Crystal record: Sc2AuO2 (I4/mmm)

This crystal was derived from Y2AuO2 (I4/mmm) by replacing Y by Sc.

Method
Structure relaxed by r2SCAN in our DFT code. Relaxed separately: PBEsol (our DFT code).

Computing times, on virtual CPUs of a shared AMD EPYC server
Method | k-points | One run
r2SCAN (our DFT code) | 10×10×10 | 35 s on 1 CPU
PBEsol (our DFT code) | 10×10×10 | 24 s on 1 CPU
r2SCAN+rVV10 (VASP) | 10×10×10 | not given
OFR2 (VASP) | 10×10×10 | not given
HSE06 (our DFT code) | 8×8×8 | 29 s on 4 CPUs
One run is the wall time to compute the 5-atom cell from scratch, at fixed geometry with those k-points, plus any analysis of its bands, orbitals and charges, which differs between methods.

The plasma energy is the unscreened one, from the bands' slopes on the Fermi surface, which was sampled on a fine grid of its own, and not on the k-mesh. It is not the plasmon's energy, which is shifted by transitions between bands. Among metals that have been measured, Drude fits to optical data mostly come within 10% of such values for simple and noble metals. They are up to about 40% lower for transition metals and their compounds, and lower still for strongly correlated ones. The mean over directions is a root mean square, and can be far from the value in any one direction: here the values in the basal plane and along c differ by a factor of up to 9.4. In so anisotropic a metal, the value for the direction that conducts least is rough, and can be off twofold or more. Spin-orbit coupling can matter with Au: in tests on metals with 5d elements, it lowered the plasma energy by 5% typically and 17% at most. The resistivity is only the part that phonons cause in a perfect, ordered crystal, by the Boltzmann equation with harmonic phonons and no thermal expansion. In tests, half of 74 compounds measured 1.1 to 2 times r2SCAN's value, or 1.2 to 2.1 times PBEsol's, in part from their defects. A quarter measured more, carbides often several times as much, and a few about a third less than was computed. Oxides are less sure: in IrO₂, both functionals give only about a quarter of a clean crystal's value. Spin-orbit coupling is left out, and can matter with Au: in tests with Ta, W, Re, Ir and Pt, leaving it out put the resistivity 4 to 36% low. The mean over directions is the inverse of the mean conductivity, and is near a polycrystal's value.

Structure
data_Sc2AuO2
_symmetry_space_group_name_H-M 'I4/mmm'
_symmetry_Int_Tables_number 139
_cell_length_a 3.64
_cell_length_b 3.64
_cell_length_c 11.059
_cell_angle_alpha 90
_cell_angle_beta 90
_cell_angle_gamma 90
loop_
_atom_site_label
_atom_site_fract_x
_atom_site_fract_y
_atom_site_fract_z
O1 0 0.5 0.25
Sc1 0 0 0.3397
Au1 0 0 0

Stability
At 0 K, r2SCAN finds no imaginary vibration in a supercell of 320 atoms, though the machine-learned potential MACE-MPA-0 finds a vibration that is very soft or unstable.

Properties
Property | Method and value
Formation energy (eV/atom) | r2SCAN gives −2.752, PBEsol gives −2.577
Volume per atom (Å³) | r2SCAN gives 14.65, PBEsol gives 14.33
Resistivity from phonons at 300 K (mean over directions), in μΩ cm | r2SCAN gives 26.5, PBEsol gives 25.3
Drude plasma energy (mean over directions), in eV | r2SCAN gives 4.45, PBEsol gives 4.34

It has no band gap in r2SCAN. It has none in HSE06 either.